Relaxed structures: Hg2Zn5S6Te

In Hg2Zn5S6Te, one S atom in 18 (site 2 of 6) was replaced by F, Br or Bi. All runs used one cell of 42 atoms, in which the atoms and the lattice relaxed.

Hg2Zn5S6Te (R3m), relaxed in HSE06:
{"group": "R3m", "cell": {"a": 4.004, "c": 69.121}, "sites": [["Hg", "3a", 0, 0, 0.4319], ["Hg", "3a", 0, 0, 0.7138], ["S", "3a", 0, 0, 0.0325], ["S", "3a", 0, 0, 0.1794], ["S", "3a", 0, 0, 0.3219], ["S", "3a", 0, 0, 0.4686], ["S", "3a", 0, 0, 0.7503], ["S", "3a", 0, 0, 0.8903], ["Te", "3a", 0, 0, 0.6055], ["Zn", "3a", 0, 0, 0.1454], ["Zn", "3a", 0, 0, 0.2882], ["Zn", "3a", 0, 0, 0.5672], ["Zn", "3a", 0, 0, 0.8563], ["Zn", "3a", 0, 0, 0.9987]]}

F substituting for S (site 2 of 6) in Hg2Zn5S6Te (R3m), 1 in 18, spin-polarized, relaxed in r2SCAN (doubtful: the result may have an error that comes from the set-up or the analysis):
42
Lattice="-5.9435 3.4315 0.0004 -0.0001 6.8627 0.0002 1.9823 -1.1445 -23.4144" pbc="T T T"
Zn 1.936 -1.118 -23.186
Zn 0.046 2.314 -23.186
Zn -1.981 5.666 -23.186
S -0.025 0.014 -22.491
S -1.981 3.402 -22.49
S -3.936 6.877 -22.49
Zn -0.008 0.004 -20.174
Zn -1.98 3.421 -20.174
Zn -3.953 6.867 -20.174
Te -3.962 4.575 -19.068
Te 0.001 4.575 -19.069
Te -1.98 1.143 -19.044
Zn -1.981 1.144 -16.413
Zn -3.961 4.574 -16.429
Zn 0.001 4.575 -16.43
S -3.963 2.288 -15.718
S 0.003 2.288 -15.721
S -1.98 5.716 -15.72
Zn -3.963 2.288 -13.377
Zn 0.003 2.288 -13.381
Zn -1.98 5.717 -13.381
S -0.001 0.001 -12.677
S -1.978 3.431 -12.677
S -3.96 6.861 -12.677
Zn -0.005 0.003 -10.334
Zn -1.974 3.434 -10.334
Zn -3.961 6.856 -10.334
S -1.99 1.149 -9.637
S -3.961 4.563 -9.638
S 0.011 4.58 -9.638
Hg -1.955 1.129 -7.078
Hg -3.962 4.603 -7.079
Hg -0.024 4.561 -7.079
F -3.961 2.287 -6.509
S 0.001 2.287 -5.89
S -1.98 5.718 -5.89
Hg -0.002 2.288 -3.417
Hg -1.983 5.72 -3.417
Hg -3.963 2.288 -2.431
S -0.115 0.066 -2.112
S -1.869 3.498 -2.113
S -3.964 6.732 -2.113

F substituting for S (site 2 of 6) in Hg2Zn5S6Te (R3m), 1 in 18, spin-polarized, relaxed in PBEsol (doubtful: the result may have an error that comes from the set-up or the analysis):
42
Lattice="-5.9023 3.4077 0.0003 -0.0002 6.8151 0.0002 1.9684 -1.1365 -23.2448" pbc="T T T"
Zn 1.924 -1.111 -23.023
Zn 0.044 2.297 -23.023
Zn -1.967 5.629 -23.023
S -0.025 0.014 -22.334
S -1.967 3.379 -22.334
S -3.91 6.829 -22.334
Zn -0.008 0.005 -20.034
Zn -1.967 3.397 -20.034
Zn -3.925 6.82 -20.034
Te -1.967 1.135 -18.9
Te -3.934 4.543 -18.925
Te 0.001 4.543 -18.925
Zn -1.967 1.136 -16.287
Zn -3.934 4.542 -16.304
Zn 0.001 4.543 -16.304
S -3.936 2.272 -15.603
S 0.003 2.272 -15.606
S -1.966 5.676 -15.605
Zn -3.935 2.272 -13.273
Zn 0.003 2.272 -13.277
Zn -1.966 5.677 -13.277
S -0.001 0.001 -12.582
S -1.965 3.407 -12.582
S -3.933 6.813 -12.582
Zn -0.006 0.003 -10.252
Zn -1.959 3.411 -10.251
Zn -3.934 6.807 -10.251
S -1.977 1.141 -9.561
S -3.934 4.531 -9.561
S 0.011 4.549 -9.562
Hg -1.925 1.112 -7.031
Hg -0.041 4.52 -7.032
Hg -3.935 4.591 -7.032
F -3.934 2.271 -6.49
S 0.001 2.272 -5.852
S -1.967 5.679 -5.852
Hg -0.002 2.272 -3.391
Hg -1.969 5.681 -3.391
Hg -3.936 2.273 -2.391
S -0.118 0.068 -2.108
S -1.852 3.476 -2.109
S -3.937 6.681 -2.108

Br substituting for S (site 2 of 6) in Hg2Zn5S6Te (R3m), 1 in 18, spin-polarized, relaxed in r2SCAN:
42
Lattice="-5.9689 3.4461 0.0002 -0.0002 6.8919 0.0001 1.9903 -1.1491 -23.4095" pbc="T T T"
Zn 1.952 -1.127 -23.19
Zn 0.037 2.319 -23.19
Zn -1.99 5.7 -23.19
S -0.021 0.012 -22.495
S -1.989 3.421 -22.495
S -3.958 6.904 -22.495
Zn -0.007 0.004 -20.185
Zn -1.989 3.437 -20.185
Zn -3.972 6.896 -20.185
Te -1.989 1.148 -19.063
Te -3.979 4.594 -19.083
Te 0 4.594 -19.084
Zn -3.978 4.594 -16.452
Zn 0.001 4.594 -16.453
Zn -1.989 1.148 -16.438
S -3.98 2.298 -15.74
S 0.003 2.298 -15.742
S -1.989 5.741 -15.742
Zn -3.979 2.298 -13.408
Zn 0.002 2.297 -13.41
Zn -1.989 5.741 -13.41
S 0 0 -12.705
S -1.988 3.445 -12.705
S -3.977 6.891 -12.705
Zn -0.008 0.005 -10.371
Zn -1.98 3.45 -10.37
Zn -3.978 6.881 -10.37
S -1.999 1.154 -9.667
S -3.978 4.582 -9.668
S 0.011 4.6 -9.669
Hg -1.812 1.046 -7.134
Hg -0.178 4.492 -7.135
Hg -3.98 4.8 -7.135
S 0 2.297 -5.862
S -1.99 5.743 -5.862
Br -3.979 2.297 -5.635
Hg -0.001 2.298 -3.364
Hg -1.991 5.744 -3.364
Hg -3.98 2.298 -2.582
S -0.101 0.058 -2.11
S -1.891 3.504 -2.11
S -3.98 6.777 -2.11

Br substituting for S (site 2 of 6) in Hg2Zn5S6Te (R3m), 1 in 18, spin-polarized, relaxed in PBEsol:
42
Lattice="-5.9316 3.4246 0.0004 -0.0003 6.8486 0.0002 1.9782 -1.1421 -23.1875" pbc="T T T"
Zn 1.946 -1.124 -22.982
Zn 0.03 2.3 -22.982
Zn -1.977 5.672 -22.982
S -0.019 0.011 -22.3
S -1.977 3.403 -22.301
S -3.936 6.859 -22.3
Zn -0.006 0.004 -20.004
Zn -1.977 3.416 -20.004
Zn -3.947 6.852 -20.004
Te -1.977 1.141 -18.883
Te -3.954 4.565 -18.903
Te 0.001 4.565 -18.903
Zn -1.976 1.141 -16.274
Zn -3.953 4.565 -16.288
Zn 0.002 4.565 -16.288
S -3.954 2.283 -15.589
S 0.003 2.283 -15.591
S -1.976 5.704 -15.59
Zn -3.953 2.282 -13.267
Zn 0.003 2.282 -13.269
Zn -1.975 5.705 -13.269
S 0.001 -0.001 -12.574
S -1.974 3.423 -12.574
S -3.952 6.847 -12.574
Zn -0.008 0.005 -10.251
Zn -1.965 3.429 -10.251
Zn -3.952 6.836 -10.251
S -1.986 1.147 -9.556
S -3.952 4.552 -9.556
S 0.013 4.571 -9.556
Hg -0.173 4.467 -7.051
Hg -3.955 4.765 -7.05
Hg -1.807 1.044 -7.05
S 0 2.283 -5.806
S -1.977 5.707 -5.806
Br -3.956 2.284 -5.602
Hg -0.002 2.284 -3.324
Hg -1.98 5.709 -3.324
Hg -3.957 2.284 -2.628
S -0.095 0.055 -2.114
S -1.886 3.479 -2.114
S -3.956 6.742 -2.114

Bi substituting for S (site 2 of 6) in Hg2Zn5S6Te (R3m), 1 in 18, spin-polarized, relaxed in r2SCAN:
42
Lattice="-5.9701 3.4469 -0.0123 -0.0175 6.8635 -0.0062 1.9539 -1.1281 -23.416" pbc="T T T"
Zn 1.898 -1.096 -23.221
Zn 0.024 2.338 -23.229
Zn -2.03 5.674 -23.235
S -0.062 0.036 -22.506
S -2.024 3.412 -22.517
S -3.984 6.91 -22.524
Zn -0.049 0.028 -20.206
Zn -2.033 3.443 -20.217
Zn -4.016 6.902 -20.223
Te -2.017 1.164 -19.058
Te -4.011 4.602 -19.098
Te -0.038 4.59 -19.092
Zn -4.01 4.601 -16.451
Zn -2.014 1.163 -16.42
Zn -0.037 4.589 -16.445
S -4.006 2.313 -15.75
S -0.025 2.303 -15.739
S -2.025 5.734 -15.745
Zn -4.004 2.312 -13.406
Zn -0.025 2.305 -13.392
Zn -2.026 5.733 -13.398
S -0.022 0.012 -12.709
S -2.019 3.442 -12.705
S -4.008 6.891 -12.711
Zn -0.028 0.016 -10.364
Zn -2.028 3.418 -10.354
Zn -3.992 6.911 -10.36
S -4.006 4.615 -9.708
S -0.047 4.579 -9.702
S -1.988 1.148 -9.627
Hg -4.069 4.427 -7.19
Hg 0.084 4.727 -7.184
Hg -2.109 1.217 -7.027
S 0.026 2.365 -5.983
S -2.053 5.659 -5.989
Bi -4.027 2.325 -5.397
Hg 0.014 2.281 -3.522
Hg -1.985 5.711 -3.528
Hg -3.976 2.296 -2.437
S -0.137 0.079 -2.127
S -1.839 3.506 -2.132
S -3.974 6.703 -2.138

Bi substituting for S (site 2 of 6) in Hg2Zn5S6Te (R3m), 1 in 18, spin-polarized, relaxed in PBEsol:
42
Lattice="-5.926 3.4214 -0.0115 -0.0209 6.8066 -0.0057 1.9418 -1.1211 -23.2692" pbc="T T T"
Zn 1.887 -1.089 -23.093
Zn 0.016 2.316 -23.1
Zn -2.018 5.635 -23.106
S -0.062 0.036 -22.377
S -2.011 3.386 -22.389
S -3.958 6.855 -22.394
Zn -0.051 0.029 -20.096
Zn -2.021 3.416 -20.107
Zn -3.99 6.849 -20.113
Te -3.981 4.565 -18.97
Te -0.039 4.55 -18.964
Te -2.001 1.155 -18.928
Zn -1.996 1.153 -16.301
Zn -3.98 4.564 -16.333
Zn -0.037 4.55 -16.327
S -3.973 2.294 -15.646
S -0.023 2.283 -15.634
S -2.01 5.685 -15.64
Zn -3.971 2.293 -13.308
Zn -0.024 2.284 -13.294
Zn -2.011 5.685 -13.3
S -0.017 0.01 -12.624
S -2.001 3.413 -12.616
S -3.978 6.833 -12.622
Zn -0.02 0.011 -10.288
Zn -2.011 3.394 -10.272
Zn -3.966 6.851 -10.278
S -1.969 1.137 -9.564
S -0.043 4.541 -9.625
S -3.975 4.573 -9.631
Hg -4.049 4.406 -7.127
Hg 0.064 4.689 -7.121
Hg -2.048 1.183 -7.004
S -2.045 5.611 -5.955
S 0.023 2.351 -5.949
Bi -3.959 2.286 -5.369
Hg 0.007 2.268 -3.496
Hg -1.982 5.667 -3.502
Hg -3.959 2.286 -2.462
S -0.146 0.085 -2.131
S -1.831 3.481 -2.134
S -3.951 6.652 -2.14
